Relaxed structures: In3AlAsSb3

In In3AlAsSb3, one Al atom in 4 was replaced by Ge or Cd. All runs used one cell of 32 atoms, in which the atoms and the lattice relaxed.

In3AlAsSb3 (Pmm2), relaxed in r2SCAN (VASP):
{"group": "Pmm2", "cell": {"a": 4.466, "b": 9.0, "c": 6.317}, "sites": [["Al", "1a", 0, 0, 0.0234], ["As", "1c", 0.5, 0, 0.224], ["In", "1b", 0, 0.5, 0.9915], ["In", "2h", 0.5, 0.2302, 0.4905], ["Sb", "1d", 0.5, 0.5, 0.2593], ["Sb", "2g", 0, 0.232, 0.7604]]}

In3AlAsSb3 (Pmm2), relaxed in PBEsol (VASP):
{"group": "Pmm2", "cell": {"a": 4.437, "b": 8.975, "c": 6.319}, "sites": [["Al", "1a", 0, 0, 0.0247], ["As", "1c", 0.5, 0, 0.2252], ["In", "1b", 0, 0.5, 0.9896], ["In", "2h", 0.5, 0.2304, 0.4896], ["Sb", "1d", 0.5, 0.5, 0.2599], ["Sb", "2g", 0, 0.2321, 0.7607]]}

Ge substituting for Al in In3AlAsSb3 (Pmm2), 1 in 4, relaxed in r2SCAN (VASP):
{"group": "Fmm2", "cell": {"a": 17.969, "b": 18.104, "c": 12.589}, "sites": [["Al", "4a", 0, 0, 0.5113], ["Al", "8c", 0, 0.2454, 0.513], ["As", "8c", 0, 0.1225, 0.6116], ["As", "8c", 0, 0.1321, 0.1118], ["Ge", "4a", 0, 0, 0.0164], ["In", "8b", 0.25, 0.25, 0.4968], ["In", "8d", 0.2495, 0, 0.4962], ["In", "16e", 0.1142, 0.1259, 0.7463], ["In", "16e", 0.1153, 0.1258, 0.2447], ["Sb", "8d", 0.1153, 0, 0.879], ["Sb", "8d", 0.1157, 0, 0.3772], ["Sb", "16e", 0.1159, 0.2495, 0.3802], ["Sb", "16e", 0.2494, 0.1247, 0.6292]]}

Ge substituting for Al in In3AlAsSb3 (Pmm2), 1 in 4, relaxed in PBEsol (VASP):
{"group": "Fmm2", "cell": {"a": 17.936, "b": 17.952, "c": 12.545}, "sites": [["Al", "4a", 0, 0, 0.5121], ["Al", "8c", 0, 0.2475, 0.5125], ["As", "8c", 0, 0.1238, 0.6114], ["As", "8c", 0, 0.1278, 0.1116], ["Ge", "4a", 0, 0, 0.0119], ["In", "8b", 0.25, 0.25, 0.4959], ["In", "8d", 0.2497, 0, 0.4976], ["In", "16e", 0.114, 0.1265, 0.7456], ["In", "16e", 0.1155, 0.1248, 0.245], ["Sb", "8d", 0.1163, 0, 0.8784], ["Sb", "8d", 0.1163, 0, 0.3793], ["Sb", "16e", 0.1158, 0.2493, 0.3801], ["Sb", "16e", 0.2495, 0.1251, 0.6299]]}

Cd substituting for Al in In3AlAsSb3 (Pmm2), 1 in 4, relaxed in r2SCAN (VASP):
{"group": "Fmm2", "cell": {"a": 17.853, "b": 17.942, "c": 12.795}, "sites": [["Al", "4a", 0, 0, 0.4875], ["Al", "8d", 0.2471, 0, 0.4852], ["As", "8d", 0.1231, 0, 0.3874], ["As", "8d", 0.1337, 0, 0.883], ["Cd", "4a", 0, 0, 0.9812], ["In", "8b", 0.25, 0.25, 0.0053], ["In", "8c", 0, 0.2489, 0.508], ["In", "16e", 0.1244, 0.1165, 0.2561], ["In", "16e", 0.128, 0.1147, 0.7537], ["Sb", "8c", 0, 0.1142, 0.6229], ["Sb", "8c", 0, 0.1184, 0.1243], ["Sb", "16e", 0.1249, 0.249, 0.872], ["Sb", "16e", 0.2484, 0.1159, 0.118]]}

Cd substituting for Al in In3AlAsSb3 (Pmm2), 1 in 4, relaxed in PBEsol (VASP):
{"group": "Fmm2", "cell": {"a": 17.787, "b": 17.83, "c": 12.74}, "sites": [["Al", "4a", 0, 0, 0.4865], ["Al", "8d", 0.2474, 0, 0.4846], ["As", "8d", 0.1233, 0, 0.3868], ["As", "8d", 0.1323, 0, 0.8836], ["Cd", "4a", 0, 0, 0.9815], ["In", "8b", 0.25, 0.25, 0.0054], ["In", "8c", 0, 0.249, 0.5082], ["In", "16e", 0.1245, 0.1168, 0.2561], ["In", "16e", 0.1279, 0.1147, 0.7536], ["Sb", "8c", 0, 0.1141, 0.623], ["Sb", "8c", 0, 0.1179, 0.1241], ["Sb", "16e", 0.1248, 0.2489, 0.8722], ["Sb", "16e", 0.2484, 0.1159, 0.1183]]}
